Orthorhombic Ta2VSi6 from first principles

This crystal was derived from Ta2NbSi6 (C222; itself made from TaSi2 by substitution) by replacing Nb by V.

Structure relaxed by PBEsol in the program VASP. Relaxed separately: the machine-learned potential PET-OMat-S and PBE (GPAW).

Computing times, on virtual CPUs of a shared server
Method | k-points | One run
PBEsol (VASP) | 7×7×5 | not given
PBE (GPAW) | 7×7×5 | 3.3 min on 2 CPUs
r2SCAN+rVV10 (VASP) | 7×7×5 | not given
PET-OMat-S | n/a | under 1 s on 1 CPU
One run is the wall time to compute the 9-atom cell from scratch, at fixed geometry with those k-points, plus any analysis of its bands, orbitals and charges, which differs between methods.

The density of states is a broadened average over interpolated bands, and can be 20% or more from the value at the Fermi level itself.

The crystal is orthorhombic (C222). Its primitive cell in extended XYZ format, in Å:
9
Lattice="-4.0949 2.3354 0 4.0949 2.3354 0 0 0 -6.479" pbc="T T T"
Si -0.634 1.141 -4.364
Si 0.634 1.141 -2.116
Si 2.793 2.335 0
Si 0.634 3.53 -4.364
Si -0.634 3.53 -2.116
Si -2.793 2.335 0
V 0 2.335 0
Ta -2.047 1.168 -2.177
Ta 2.047 1.168 -4.302

Property | PBEsol | PET-OMat-S | PBE
Formation energy (eV/atom) | −0.565 | −0.458 | −0.459
Volume per atom (Å³) | 13.77 | 14.12 | 14.16
Bulk modulus (GPa) | n/a | 180 | n/a
Density of states at E_F (states/eV per atom) | 0.40 | n/a | 0.40

It has no band gap in PBEsol, and the states at the Fermi level are mainly V d and Ta d.

At 0 K, PET-OMat-S finds no imaginary vibration in a supercell of 72 atoms.